Relaxed structures: InAs

In InAs, one In atom in 16 was replaced by Mg or Zn. All runs used one cell of 32 atoms, in which the atoms and the lattice relaxed.

Mg substituting for In in InAs (F-43m), 1 in 16, relaxed in PBEsol (GPAW):
{"group": "I-43m", "cell": {"a": 12.139}, "sites": [["As", "8c", 0.1233, 0.1233, 0.8767], ["As", "24g", 0.1246, 0.1246, 0.3741], ["In", "6b", 0, 0, 0.5], ["In", "24g", 0.0028, 0.2493, 0.7507], ["Mg", "2a", 0, 0, 0]]}

Zn substituting for In in InAs (F-43m), 1 in 16, relaxed in PBEsol (GPAW):
{"group": "I-43m", "cell": {"a": 12.09}, "sites": [["As", "8c", 0.1174, 0.1174, 0.8826], ["As", "24g", 0.1254, 0.3743, 0.6257], ["In", "6b", 0, 0, 0.5], ["In", "24g", 0.0023, 0.2472, 0.7528], ["Zn", "2a", 0, 0, 0]]}
